Relaxed structures: KSnAs

One point defect at a time was put into KSnAs: K vacancy; O interstitial; Li interstitial. The perfect cell has 24 atoms. Its lattice was held, and the atoms relaxed.

A neutral K vacancy in KSnAs (P63mc), 24-atom cell, relaxed in r2SCAN (VASP):
{"group": "P3m1", "cell": {"a": 8.275, "c": 12.806}, "sites": [["As", "1a", 0, 0, 0.6731], ["As", "1c", "2/3", "1/3", 0.1761], ["As", "3d", 0.1659, 0.3318, 0.1757], ["As", "3d", 0.5004, 0.0007, 0.6728], ["K", "1c", "2/3", "1/3", 0.4946], ["K", "3d", 0.1666, 0.3331, 0.4946], ["K", "3d", 0.5001, 0.0001, 0.995], ["Sn", "1b", "1/3", "2/3", 0.275], ["Sn", "1b", "1/3", "2/3", 0.7719], ["Sn", "3d", 0.331, 0.1655, 0.7767], ["Sn", "3d", 0.3325, 0.1663, 0.2769]]}

A neutral K vacancy in KSnAs (P63mc), 24-atom cell, relaxed in PBEsol (VASP):
{"group": "P3m1", "cell": {"a": 8.213, "c": 12.713}, "sites": [["As", "1a", 0, 0, 0.6727], ["As", "1c", "2/3", "1/3", 0.1756], ["As", "3d", 0.1659, 0.3317, 0.1746], ["As", "3d", 0.5006, 0.0012, 0.672], ["K", "1c", "2/3", "1/3", 0.4942], ["K", "3d", 0.1665, 0.3331, 0.4946], ["K", "3d", 0.5002, 0.0003, 0.9952], ["Sn", "1b", "1/3", "2/3", 0.2758], ["Sn", "1b", "1/3", "2/3", 0.7724], ["Sn", "3d", 0.3313, 0.1657, 0.7777], ["Sn", "3d", 0.3322, 0.1661, 0.2776]]}

A neutral O interstitial in KSnAs (P63mc), 24-atom cell, relaxed in r2SCAN (VASP):
{"group": "P3m1", "cell": {"a": 8.275, "c": 12.806}, "sites": [["As", "1b", "1/3", "2/3", 0.1699], ["As", "1c", "2/3", "1/3", 0.6724], ["As", "3d", 0.1671, 0.3342, 0.6787], ["As", "3d", 0.3437, 0.1718, 0.1721], ["K", "1b", "1/3", "2/3", 0.5035], ["K", "1c", "2/3", "1/3", 0.9894], ["K", "3d", 0.1678, 0.3355, 0.9906], ["K", "3d", 0.3159, 0.1579, 0.4947], ["O", "1a", 0, 0, 0.4011], ["Sn", "1a", 0, 0, 0.2496], ["Sn", "1a", 0, 0, 0.7797], ["Sn", "3d", 0.0064, 0.5032, 0.2786], ["Sn", "3d", 0.5018, 0.0037, 0.7788]]}

A neutral O interstitial in KSnAs (P63mc), 24-atom cell, relaxed in PBEsol (VASP):
{"group": "P3m1", "cell": {"a": 8.213, "c": 12.713}, "sites": [["As", "1b", "1/3", "2/3", 0.1684], ["As", "1c", "2/3", "1/3", 0.6714], ["As", "3d", 0.1671, 0.3342, 0.678], ["As", "3d", 0.3451, 0.1725, 0.1713], ["K", "1b", "1/3", "2/3", 0.5036], ["K", "1c", "2/3", "1/3", 0.9887], ["K", "3d", 0.1677, 0.3353, 0.9907], ["K", "3d", 0.3166, 0.1583, 0.4947], ["O", "1a", 0, 0, 0.403], ["Sn", "1a", 0, 0, 0.2501], ["Sn", "1a", 0, 0, 0.7805], ["Sn", "3d", 0.0071, 0.5035, 0.2794], ["Sn", "3d", 0.502, 0.0039, 0.7796]]}

A neutral Li interstitial in KSnAs (P63mc), 24-atom cell, relaxed in r2SCAN (VASP):
{"group": "P3m1", "cell": {"a": 8.275, "c": 12.806}, "sites": [["As", "1a", 0, 0, 0.6795], ["As", "1c", "2/3", "1/3", 0.1677], ["As", "3d", 0.003, 0.5015, 0.6805], ["As", "3d", 0.1685, 0.337, 0.184], ["K", "1a", 0, 0, 0.9839], ["K", "1c", "2/3", "1/3", 0.5151], ["K", "3d", 0.0049, 0.5024, 0.9984], ["K", "3d", 0.1668, 0.3335, 0.5029], ["Li", "1a", 0, 0, 0.2218], ["Sn", "1b", "1/3", "2/3", 0.2897], ["Sn", "1b", "1/3", "2/3", 0.7848], ["Sn", "3d", 0.3345, 0.1672, 0.7818], ["Sn", "3d", 0.362, 0.181, 0.2873]]}

A neutral Li interstitial in KSnAs (P63mc), 24-atom cell, relaxed in PBEsol (VASP):
{"group": "P3m1", "cell": {"a": 8.213, "c": 12.713}, "sites": [["As", "1a", 0, 0, 0.6761], ["As", "1c", "2/3", "1/3", 0.16], ["As", "3d", 0.0027, 0.5014, 0.6796], ["As", "3d", 0.1681, 0.3362, 0.1834], ["K", "1a", 0, 0, 0.9908], ["K", "1c", "2/3", "1/3", 0.5156], ["K", "3d", 0.0081, 0.5041, 0.9965], ["K", "3d", 0.1676, 0.3352, 0.5018], ["Li", "1a", 0, 0, 0.2429], ["Sn", "1b", "1/3", "2/3", 0.2901], ["Sn", "1b", "1/3", "2/3", 0.7847], ["Sn", "3d", 0.3321, 0.1661, 0.7821], ["Sn", "3d", 0.3679, 0.1839, 0.2855]]}
